Relaxed structures: RuO4

Hydrostatic pressure was applied to RuO4. The atoms and the lattice relaxed at each pressure.

RuO4 (P-43n), relaxed in r2SCAN+rVV10 (VASP):
{"group": "P-43n", "cell": {"a": 8.266}, "sites": [["O", "8e", 0.1177, 0.1177, 0.8823], ["O", "24i", 0.1171, 0.367, 0.6188], ["Ru", "2a", 0, 0, 0], ["Ru", "6c", 0, 0.25, 0.5]]}

RuO4 (P-43n), at 0.5 GPa, relaxed in r2SCAN+D3(BJ) (VASP):
{"group": "P-43n", "cell": {"a": 8.263}, "sites": [["O", "8e", 0.118, 0.118, 0.882], ["O", "24i", 0.1173, 0.3673, 0.6192], ["Ru", "2a", 0, 0, 0], ["Ru", "6c", 0, 0.25, 0.5]]}

RuO4 (P-43n), at 0.5 GPa, relaxed in rev-vdW-DF2 (VASP):
{"group": "P-43n", "cell": {"a": 8.383}, "sites": [["O", "8e", 0.1171, 0.1171, 0.8829], ["O", "24i", 0.1164, 0.3665, 0.6183], ["Ru", "2a", 0, 0, 0], ["Ru", "6c", 0, 0.25, 0.5]]}

RuO4 (P-43n), at 0.5 GPa, relaxed in r2SCAN+rVV10 (VASP):
{"group": "P-43n", "cell": {"a": 8.2}, "sites": [["O", "8e", 0.1186, 0.1186, 0.8814], ["O", "24i", 0.118, 0.3679, 0.6198], ["Ru", "2a", 0, 0, 0], ["Ru", "6c", 0, 0.25, 0.5]]}

RuO4 (P-43n), at 1 GPa, relaxed in r2SCAN+D3(BJ) (VASP):
{"group": "P-43n", "cell": {"a": 8.2}, "sites": [["O", "8e", 0.1189, 0.1189, 0.8811], ["O", "24i", 0.1182, 0.3682, 0.6201], ["Ru", "2a", 0, 0, 0], ["Ru", "6c", 0, 0.25, 0.5]]}

RuO4 (P-43n), at 1 GPa, relaxed in rev-vdW-DF2 (VASP):
{"group": "P-43n", "cell": {"a": 8.302}, "sites": [["O", "8e", 0.1182, 0.1182, 0.8818], ["O", "24i", 0.1175, 0.3675, 0.6195], ["Ru", "2a", 0, 0, 0], ["Ru", "6c", 0, 0.25, 0.5]]}

RuO4 (P-43n), at 1 GPa, relaxed in r2SCAN+rVV10 (VASP):
{"group": "P-43n", "cell": {"a": 8.143}, "sites": [["O", "8e", 0.1194, 0.1194, 0.8806], ["O", "24i", 0.1188, 0.3687, 0.6206], ["Ru", "2a", 0, 0, 0], ["Ru", "6c", 0, 0.25, 0.5]]}

RuO4 (P-43n), at 2 GPa, relaxed in r2SCAN+D3(BJ) (VASP):
{"group": "P-43n", "cell": {"a": 8.1}, "sites": [["O", "8e", 0.1203, 0.1203, 0.8797], ["O", "24i", 0.1198, 0.3695, 0.6214], ["Ru", "2a", 0, 0, 0], ["Ru", "6c", 0, 0.25, 0.5]]}

RuO4 (P-43n), at 2 GPa, relaxed in rev-vdW-DF2 (VASP):
{"group": "P-43n", "cell": {"a": 8.176}, "sites": [["O", "8e", 0.12, 0.12, 0.88], ["O", "24i", 0.1193, 0.3692, 0.6214], ["Ru", "2a", 0, 0, 0], ["Ru", "6c", 0, 0.25, 0.5]]}

RuO4 (P-43n), at 2 GPa, relaxed in r2SCAN+rVV10 (VASP):
{"group": "P-43n", "cell": {"a": 8.053}, "sites": [["O", "8e", 0.1207, 0.1207, 0.8793], ["O", "24i", 0.1201, 0.3698, 0.622], ["Ru", "2a", 0, 0, 0], ["Ru", "6c", 0, 0.25, 0.5]]}
